Crystal record: In2Ga3AlN6 (Pm)

The starting structure is that of InN (F-43m), with 1/2 of the In replaced by Ga and 1/6 of the In replaced by Al in one ordered arrangement.

The geometry is from PBE (Quantum ESPRESSO, 80 Ry cutoff) under symmetry constraints. Single-point runs followed with the hybrid HSE06@PBE (GPAW). Values from the machine-learned potential PET-OMat-S follow a separate relaxation.

Computing times, on virtual CPUs of a shared server
Method | k-points | One run
PBE (Quantum ESPRESSO) | 4×7×3 | 3.1 min on 6 CPUs
mBJ (VASP) | 4×7×3 | not given
HSE06@PBE (GPAW) | 3×4×2 | not given
PET-OMat-S | n/a | under 1 s on 1 CPU
One run is the wall time to compute the 12-atom cell from scratch, at fixed geometry with those k-points, plus any analysis of its bands, orbitals and charges, which differs between methods.

The crystal is monoclinic (Pm). Its primitive cell in fractional coordinates:
a, b, c = 5.735, 3.312, 8.191 Å; α, β, γ = 90°, 90.03°, 90°
N 0.5083 0.5 0.749
N 0.9915 0 0.7463
N 0.8341 0.5 0.4454
N 0.667 0 0.0674
N 0.3328 0 0.438
N 0.1662 0.5 0.0636
Al 0.8338 0.5 0.6743
Ga 0.9987 0 0.987
Ga 0.501 0.5 0.9894
Ga 0.3332 0 0.6744
In 0.1647 0.5 0.3309
In 0.6687 0 0.3344

Al has 4 N at 1.87 to 1.98 Å; In has 4 N at 2.11 to 2.19 Å; Ga has 4 N at 1.94 to 2.05 Å.

Property | Method and value
Band gap (eV) | PBE gives 0.60, HSE06@PBE gives 1.59
Formation energy (eV/atom) | PBE gives −0.352, PET-OMat-S gives −0.410
Volume per atom (Å³) | PBE gives 12.96, PET-OMat-S gives 12.96
Bulk modulus (GPa) | PET-OMat-S gives 148

In PBE the gap is direct; the valence edge is mainly N p; the conduction edge is mainly N s and Ga s. The tight-binding model GFN1-xTB disagrees on the bulk modulus, giving 90 GPa. Local-orbital rev-vdW-DF2 in the program CP2K has no result, as it failed a test of convergence.

At 0 K, PET-OMat-S finds no imaginary vibration in a supercell of 24 atoms.